Relaxed structures: Cd5HgS3Te3

In Cd5HgS3Te3, one Te atom in 9 (site 2 of 3) was replaced by P or As. All runs used one cell of 36 atoms, in which the atoms and the lattice relaxed.

Cd5HgS3Te3 (P3m1), relaxed in PBE+D3 (CP2K):
{"group": "P3m1", "cell": {"a": 4.397, "c": 21.736}, "sites": [["Cd", "1a", 0, 0, 0.1751], ["Cd", "1a", 0, 0, 0.508], ["Cd", "1b", "1/3", "2/3", 0.3236], ["Cd", "1b", "1/3", "2/3", 0.6566], ["Cd", "1b", "1/3", "2/3", 0.9905], ["Hg", "1a", 0, 0, 0.8416], ["S", "1b", "1/3", "2/3", 0.2065], ["S", "1b", "1/3", "2/3", 0.5394], ["S", "1b", "1/3", "2/3", 0.8738], ["Te", "1a", 0, 0, 0.044], ["Te", "1a", 0, 0, 0.3769], ["Te", "1a", 0, 0, 0.7099]]}

P substituting for Te (site 2 of 3) in Cd5HgS3Te3 (P3m1), 1 in 9, relaxed in r2SCAN (VASP):
{"group": "P31m", "cell": {"a": 7.546, "c": 21.64}, "sites": [["Cd", "1a", 0, 0, 0.177], ["Cd", "1a", 0, 0, 0.4928], ["Cd", "2b", "1/3", "2/3", 0.1818], ["Cd", "2b", "1/3", "2/3", 0.5043], ["Cd", "3c", 0, 0.3004, 0.3298], ["Cd", "3c", 0, 0.3307, 0.6527], ["Cd", "3c", 0, 0.3364, 0.9919], ["Hg", "1a", 0, 0, 0.8402], ["Hg", "2b", "1/3", "2/3", 0.8378], ["P", "1a", 0, 0, 0.3765], ["S", "3c", 0, 0.331, 0.2106], ["S", "3c", 0, 0.331, 0.5368], ["S", "3c", 0, 0.3345, 0.8749], ["Te", "1a", 0, 0, 0.0447], ["Te", "1a", 0, 0, 0.7098], ["Te", "2b", "1/3", "2/3", 0.048], ["Te", "2b", "1/3", "2/3", 0.3738], ["Te", "2b", "1/3", "2/3", 0.7077]]}

P substituting for Te (site 2 of 3) in Cd5HgS3Te3 (P3m1), 1 in 9, relaxed in PBE (GPAW):
{"group": "P31m", "cell": {"a": 7.593, "c": 21.804}, "sites": [["Cd", "1a", 0, 0, 0.177], ["Cd", "1a", 0, 0, 0.4926], ["Cd", "2b", "1/3", "2/3", 0.1814], ["Cd", "2b", "1/3", "2/3", 0.504], ["Cd", "3c", 0, 0.3009, 0.3298], ["Cd", "3c", 0, 0.3311, 0.6522], ["Cd", "3c", 0, 0.336, 0.9922], ["Hg", "1a", 0, 0, 0.8404], ["Hg", "2b", "1/3", "2/3", 0.8385], ["P", "1a", 0, 0, 0.3763], ["S", "3c", 0, 0.331, 0.2108], ["S", "3c", 0, 0.3314, 0.5366], ["S", "3c", 0, 0.3343, 0.8756], ["Te", "1a", 0, 0, 0.0451], ["Te", "1a", 0, 0, 0.709], ["Te", "2b", "1/3", "2/3", 0.0479], ["Te", "2b", "1/3", "2/3", 0.3737], ["Te", "2b", "1/3", "2/3", 0.7073]]}

P substituting for Te (site 2 of 3) in Cd5HgS3Te3 (P3m1), 1 in 9, relaxed in PBE+D3 (CP2K):
{"group": "P31m", "cell": {"a": 7.535, "c": 21.748}, "sites": [["Cd", "1a", 0, 0, 0.1755], ["Cd", "1a", 0, 0, 0.4928], ["Cd", "2b", "1/3", "2/3", 0.1822], ["Cd", "2b", "1/3", "2/3", 0.5044], ["Cd", "3c", 0, 0.3009, 0.3293], ["Cd", "3c", 0, 0.3288, 0.6519], ["Cd", "3c", 0, 0.3383, 0.9909], ["Hg", "1a", 0, 0, 0.8437], ["Hg", "2b", "1/3", "2/3", 0.8392], ["P", "1a", 0, 0, 0.3766], ["S", "3c", 0, 0.3303, 0.5365], ["S", "3c", 0, 0.3304, 0.2105], ["S", "3c", 0, 0.3352, 0.8745], ["Te", "1a", 0, 0, 0.0439], ["Te", "1a", 0, 0, 0.7117], ["Te", "2b", "1/3", "2/3", 0.0487], ["Te", "2b", "1/3", "2/3", 0.3741], ["Te", "2b", "1/3", "2/3", 0.7081]]}

As substituting for Te (site 2 of 3) in Cd5HgS3Te3 (P3m1), 1 in 9, spin-polarized, relaxed in r2SCAN (VASP):
{"group": "P31m", "cell": {"a": 7.56, "c": 21.691}, "sites": [["As", "1a", 0, 0, 0.3774], ["Cd", "1a", 0, 0, 0.1764], ["Cd", "1a", 0, 0, 0.4974], ["Cd", "2b", "1/3", "2/3", 0.179], ["Cd", "2b", "1/3", "2/3", 0.5056], ["Cd", "3c", 0, 0.3081, 0.3275], ["Cd", "3c", 0, 0.332, 0.6542], ["Cd", "3c", 0, 0.3351, 0.9916], ["Hg", "1a", 0, 0, 0.8398], ["Hg", "2b", "1/3", "2/3", 0.8385], ["S", "3c", 0, 0.3322, 0.2092], ["S", "3c", 0, 0.3326, 0.5382], ["S", "3c", 0, 0.334, 0.8748], ["Te", "1a", 0, 0, 0.0447], ["Te", "1a", 0, 0, 0.7096], ["Te", "2b", "1/3", "2/3", 0.0466], ["Te", "2b", "1/3", "2/3", 0.3748], ["Te", "2b", "1/3", "2/3", 0.7086]]}

As substituting for Te (site 2 of 3) in Cd5HgS3Te3 (P3m1), 1 in 9, spin-polarized, relaxed in PBE (GPAW):
{"group": "P31m", "cell": {"a": 7.608, "c": 21.874}, "sites": [["As", "1a", 0, 0, 0.3774], ["Cd", "1a", 0, 0, 0.1762], ["Cd", "1a", 0, 0, 0.4977], ["Cd", "2b", "1/3", "2/3", 0.1785], ["Cd", "2b", "1/3", "2/3", 0.5055], ["Cd", "3c", 0, 0.3091, 0.3271], ["Cd", "3c", 0, 0.3325, 0.6539], ["Cd", "3c", 0, 0.3347, 0.9918], ["Hg", "1a", 0, 0, 0.84], ["Hg", "2b", "1/3", "2/3", 0.8394], ["S", "3c", 0, 0.3323, 0.2092], ["S", "3c", 0, 0.3329, 0.5381], ["S", "3c", 0, 0.3337, 0.8755], ["Te", "1a", 0, 0, 0.0449], ["Te", "1a", 0, 0, 0.7089], ["Te", "2b", "1/3", "2/3", 0.0464], ["Te", "2b", "1/3", "2/3", 0.3748], ["Te", "2b", "1/3", "2/3", 0.7084]]}
